Relaxed structures: LiB4Ge

One point defect at a time was put into LiB4Ge: B vacancy (site 1 of 2); B vacancy (site 2 of 2); Li-on-Ge antisite. The perfect cell has 24 atoms. Its lattice was held, and the atoms relaxed.

A neutral B vacancy (site 1 of 2) in LiB4Ge (Pmmm), 24-atom cell, relaxed in PBE (VASP):
{"group": "Fmm2", "cell": {"a": 7.239, "b": 12.188, "c": 10.356}, "sites": [["B", "4a", 0, 0, 0.5479], ["B", "4a", 0, 0, 0.7102], ["B", "4a", 0, 0, 0.9943], ["B", "8c", 0, 0.1221, 0.4636], ["B", "8c", 0, 0.124, 0.7934], ["B", "8c", 0, 0.1302, 0.9611], ["B", "8c", 0, 0.1355, 0.3036], ["B", "8c", 0, 0.2474, 0.2093], ["B", "8c", 0, 0.2488, 0.546], ["Ge", "8b", 0.25, 0.25, 0.3792], ["Ge", "8d", 0.2192, 0, 0.3605], ["Li", "16e", 0.2483, 0.1252, 0.6264]]}

A neutral B vacancy (site 2 of 2) in LiB4Ge (Pmmm), 24-atom cell, relaxed in PBE (VASP):
{"group": "Fmm2", "cell": {"a": 7.239, "b": 12.188, "c": 10.356}, "sites": [["B", "4a", 0, 0, 0.0849], ["B", "4a", 0, 0, 0.6055], ["B", "4a", 0, 0, 0.917], ["B", "8c", 0, 0.1205, 0.8289], ["B", "8c", 0, 0.1211, 0.1714], ["B", "8c", 0, 0.1277, 0.6626], ["B", "8c", 0, 0.146, 0.3278], ["B", "8c", 0, 0.2429, 0.9197], ["B", "8c", 0, 0.2448, 0.0855], ["Ge", "16e", 0.2438, 0.1221, 0.4946], ["Li", "8b", 0.25, 0.25, 0.244], ["Li", "8d", 0.2286, 0, 0.2592]]}

A neutral Li-on-Ge antisite in LiB4Ge (Pmmm), 24-atom cell, relaxed in PBE (VASP):
{"group": "Fmmm", "cell": {"a": 7.239, "b": 10.356, "c": 12.188}, "sites": [["B", "16k", 0.25, 0.1656, 0.25], ["B", "16o", 0.2472, 0.1664, 0.5], ["B", "32p", 0.2471, 0.0847, 0.3759], ["Ge", "4a", 0, 0, 0], ["Ge", "8i", 0, 0, 0.2576], ["Li", "4b", 0, 0, 0.5], ["Li", "16m", 0, 0.2497, 0.1217]]}
